Relaxed structures: La4Zn4Al3In

In La4Zn4Al3In, every Al atom was replaced by Mg, Ga or Sn. Each began in the structure of La4Zn4Al3In, and the atoms and the lattice relaxed within its symmetry.

La4Zn4Mg3In (Pm), relaxed in PBEsol:
{"group": "Pm", "cell": {"a": 7.738, "b": 4.631, "c": 8.187, "beta": 95.88}, "sites": [["In", "1a", 0.0767, 0, 0.6658], ["La", "1a", 0.2511, 0, 0.062], ["La", "1a", 0.7669, 0, 0.9244], ["La", "1b", 0.2433, 0.5, 0.436], ["La", "1b", 0.7396, 0.5, 0.5772], ["Mg", "1a", 0.9021, 0, 0.3208], ["Mg", "1b", 0.4208, 0.5, 0.8297], ["Mg", "1b", 0.5971, 0.5, 0.1827], ["Zn", "1a", 0.4446, 0, 0.6523], ["Zn", "1a", 0.5392, 0, 0.3637], ["Zn", "1b", 0.0606, 0.5, 0.8486], ["Zn", "1b", 0.958, 0.5, 0.1369]]}

La4Zn4Mg3In (Pm), relaxed in HSE06:
{"group": "Pm", "cell": {"a": 7.917, "b": 4.814, "c": 8.114, "beta": 93.95}, "sites": [["In", "1a", 0.0711, 0, 0.6647], ["La", "1a", 0.25, 0, 0.0514], ["La", "1a", 0.7621, 0, 0.9384], ["La", "1b", 0.2454, 0.5, 0.4418], ["La", "1b", 0.7427, 0.5, 0.568], ["Mg", "1a", 0.9119, 0, 0.326], ["Mg", "1b", 0.4259, 0.5, 0.8305], ["Mg", "1b", 0.5887, 0.5, 0.1791], ["Zn", "1a", 0.4452, 0, 0.6548], ["Zn", "1a", 0.5432, 0, 0.3545], ["Zn", "1b", 0.0607, 0.5, 0.8467], ["Zn", "1b", 0.953, 0.5, 0.1441]]}

La4Zn4InGa3 (Pm), relaxed in PBEsol:
{"group": "Pm", "cell": {"a": 7.585, "b": 4.622, "c": 7.648, "beta": 90.86}, "sites": [["Ga", "1a", 0.9397, 0, 0.3279], ["Ga", "1b", 0.4419, 0.5, 0.8368], ["Ga", "1b", 0.556, 0.5, 0.1602], ["In", "1a", 0.0529, 0, 0.6631], ["La", "1a", 0.2512, 0, 0.0438], ["La", "1a", 0.7483, 0, 0.9675], ["La", "1b", 0.2589, 0.5, 0.4568], ["La", "1b", 0.7445, 0.5, 0.5319], ["Zn", "1a", 0.4464, 0, 0.6639], ["Zn", "1a", 0.56, 0, 0.3364], ["Zn", "1b", 0.0583, 0.5, 0.8477], ["Zn", "1b", 0.9419, 0.5, 0.164]]}

La4Zn4InGa3 (Pm), relaxed in HSE06:
{"group": "Pm", "cell": {"a": 7.718, "b": 4.701, "c": 7.799, "beta": 90.62}, "sites": [["Ga", "1a", 0.9433, 0, 0.329], ["Ga", "1b", 0.4453, 0.5, 0.8384], ["Ga", "1b", 0.5527, 0.5, 0.1592], ["In", "1a", 0.0483, 0, 0.6625], ["La", "1a", 0.2519, 0, 0.0372], ["La", "1a", 0.7484, 0, 0.9731], ["La", "1b", 0.2577, 0.5, 0.4641], ["La", "1b", 0.7458, 0.5, 0.5262], ["Zn", "1a", 0.4474, 0, 0.6653], ["Zn", "1a", 0.5578, 0, 0.3355], ["Zn", "1b", 0.0575, 0.5, 0.8454], ["Zn", "1b", 0.9441, 0.5, 0.1643]]}

La4Zn4InSn3 (Pm), relaxed in PBEsol:
{"group": "Pm", "cell": {"a": 7.467, "b": 4.491, "c": 8.767, "beta": 91.7}, "sites": [["In", "1a", 0.9325, 0, 0.6836], ["La", "1a", 0.2552, 0, 0.9434], ["La", "1a", 0.7467, 0, 0.056], ["La", "1b", 0.2462, 0.5, 0.5577], ["La", "1b", 0.7523, 0.5, 0.4428], ["Sn", "1a", 0.0554, 0, 0.3222], ["Sn", "1b", 0.4411, 0.5, 0.1825], ["Sn", "1b", 0.5668, 0.5, 0.8146], ["Zn", "1a", 0.4362, 0, 0.3585], ["Zn", "1a", 0.5578, 0, 0.6392], ["Zn", "1b", 0.0602, 0.5, 0.1432], ["Zn", "1b", 0.9493, 0.5, 0.8562]]}

La4Zn4InSn3 (Pm), relaxed in HSE06:
{"group": "Pm", "cell": {"a": 7.603, "b": 4.578, "c": 8.885, "beta": 92.25}, "sites": [["In", "1a", 0.9413, 0, 0.682], ["La", "1a", 0.2546, 0, 0.948], ["La", "1a", 0.7473, 0, 0.0508], ["La", "1b", 0.2471, 0.5, 0.5531], ["La", "1b", 0.7509, 0.5, 0.448], ["Sn", "1a", 0.0457, 0, 0.3234], ["Sn", "1b", 0.4494, 0.5, 0.1825], ["Sn", "1b", 0.5576, 0.5, 0.8158], ["Zn", "1a", 0.4294, 0, 0.3555], ["Zn", "1a", 0.5651, 0, 0.6429], ["Zn", "1b", 0.0661, 0.5, 0.1469], ["Zn", "1b", 0.9453, 0.5, 0.8512]]}

La4Zn4Mg3In (Pm), held on the lattice of La4Zn4Al3In, relaxed in r2SCAN:
{"group": "Pm", "cell": {"a": 7.752, "b": 4.698, "c": 7.804, "beta": 91.26}, "sites": [["In", "1a", 0.0784, 0, 0.6655], ["La", "1a", 0.2521, 0, 0.0578], ["La", "1a", 0.755, 0, 0.9376], ["La", "1b", 0.2481, 0.5, 0.4292], ["La", "1b", 0.7457, 0.5, 0.5733], ["Mg", "1a", 0.909, 0, 0.3275], ["Mg", "1b", 0.4151, 0.5, 0.827], ["Mg", "1b", 0.5945, 0.5, 0.1789], ["Zn", "1a", 0.4465, 0, 0.6524], ["Zn", "1a", 0.5485, 0, 0.35], ["Zn", "1b", 0.0554, 0.5, 0.8499], ["Zn", "1b", 0.9518, 0.5, 0.1511]]}

La4Zn4Mg3In (Pm), held on the lattice of La4Zn4Al3In, relaxed in PBEsol:
{"group": "Pm", "cell": {"a": 7.636, "b": 4.639, "c": 7.713, "beta": 91.44}, "sites": [["In", "1a", 0.0791, 0, 0.6651], ["La", "1a", 0.2511, 0, 0.0601], ["La", "1a", 0.7554, 0, 0.9348], ["La", "1b", 0.2492, 0.5, 0.4284], ["La", "1b", 0.7453, 0.5, 0.5748], ["Mg", "1a", 0.9094, 0, 0.3277], ["Mg", "1b", 0.4149, 0.5, 0.8284], ["Mg", "1b", 0.5942, 0.5, 0.1779], ["Zn", "1a", 0.4463, 0, 0.6533], ["Zn", "1a", 0.5482, 0, 0.3504], ["Zn", "1b", 0.0544, 0.5, 0.8485], ["Zn", "1b", 0.9526, 0.5, 0.1507]]}

La4Zn4Mg3In (Pm), held on the lattice of La4Zn4Al3In, relaxed in HSE06:
{"group": "Pm", "cell": {"a": 7.752, "b": 4.725, "c": 7.858, "beta": 91.25}, "sites": [["In", "1a", 0.0745, 0, 0.6657], ["La", "1a", 0.2533, 0, 0.0516], ["La", "1a", 0.7552, 0, 0.9448], ["La", "1b", 0.2467, 0.5, 0.4331], ["La", "1b", 0.7458, 0.5, 0.5695], ["Mg", "1a", 0.914, 0, 0.3296], ["Mg", "1b", 0.4196, 0.5, 0.8269], ["Mg", "1b", 0.589, 0.5, 0.1782], ["Zn", "1a", 0.4471, 0, 0.6527], ["Zn", "1a", 0.548, 0, 0.3475], ["Zn", "1b", 0.0551, 0.5, 0.8485], ["Zn", "1b", 0.9516, 0.5, 0.152]]}
